Relaxed structures: MgIrZn

In MgIrZn, every Ir atom was replaced by Pd or Pt. Each began in the structure of MgIrZn, and the atoms and the lattice relaxed within its symmetry.

MgIrZn (Amm2), relaxed in r2SCAN (our DFT code):
{"group": "Amm2", "cell": {"a": 4.274, "b": 3.066, "c": 13.374}, "sites": [["Ir", "2a", 0, 0, 0.3307], ["Ir", "2b", 0.5, 0, 0.539], ["Mg", "2a", 0, 0, 0.0001], ["Mg", "2b", 0.5, 0, 0.2021], ["Zn", "2a", 0, 0, 0.6701], ["Zn", "2b", 0.5, 0, 0.8759]]}

MgIrZn (Amm2), relaxed in r2SCAN+SOC (our DFT code):
{"group": "Amm2", "cell": {"a": 4.285, "b": 3.052, "c": 13.405}, "sites": [["Ir", "2a", 0, 0, 0.6694], ["Ir", "2b", 0.5, 0, 0.4609], ["Mg", "2a", 0, 0, 0], ["Mg", "2b", 0.5, 0, 0.7978], ["Zn", "2a", 0, 0, 0.3302], ["Zn", "2b", 0.5, 0, 0.1238]]}

MgIrZn (Amm2), relaxed in BLYP (SIESTA):
{"group": "Amm2", "cell": {"a": 4.364, "b": 3.13, "c": 13.695}, "sites": [["Ir", "2a", 0, 0, 0.6708], ["Ir", "2b", 0.5, 0, 0.4588], ["Mg", "2a", 0, 0, 0.0008], ["Mg", "2b", 0.5, 0, 0.7972], ["Zn", "2a", 0, 0, 0.3312], ["Zn", "2b", 0.5, 0, 0.1233]]}

MgPdZn (Amm2), relaxed in PBEsol (our DFT code):
{"group": "Amm2", "cell": {"a": 4.112, "b": 3.52, "c": 12.522}, "sites": [["Mg", "2a", 0, 0, 0.9896], ["Mg", "2b", 0.5, 0, 0.8081], ["Pd", "2a", 0, 0, 0.6576], ["Pd", "2b", 0.5, 0, 0.4757], ["Zn", "2a", 0, 0, 0.3159], ["Zn", "2b", 0.5, 0, 0.1351]]}

MgPtZn (Amm2), relaxed in PBEsol (our DFT code):
{"group": "Amm2", "cell": {"a": 4.446, "b": 2.859, "c": 14.154}, "sites": [["Mg", "2a", 0, 0, 0.992], ["Mg", "2b", 0.5, 0, 0.211], ["Pt", "2a", 0, 0, 0.3213], ["Pt", "2b", 0.5, 0, 0.549], ["Zn", "2a", 0, 0, 0.6608], ["Zn", "2b", 0.5, 0, 0.8838]]}

MgPtZn (Amm2), relaxed in r2SCAN+SOC (our DFT code):
{"group": "Amm2", "cell": {"a": 4.452, "b": 2.878, "c": 14.161}, "sites": [["Mg", "2a", 0, 0, 0.0078], ["Mg", "2b", 0.5, 0, 0.7895], ["Pt", "2a", 0, 0, 0.6789], ["Pt", "2b", 0.5, 0, 0.4507], ["Zn", "2a", 0, 0, 0.339], ["Zn", "2b", 0.5, 0, 0.1163]]}

MgPtZn (Amm2), relaxed in BLYP (SIESTA):
{"group": "Amm2", "cell": {"a": 4.551, "b": 2.974, "c": 14.443}, "sites": [["Mg", "2a", 0, 0, 0.9931], ["Mg", "2b", 0.5, 0, 0.2096], ["Pt", "2a", 0, 0, 0.322], ["Pt", "2b", 0.5, 0, 0.5493], ["Zn", "2a", 0, 0, 0.6613], ["Zn", "2b", 0.5, 0, 0.8826]]}
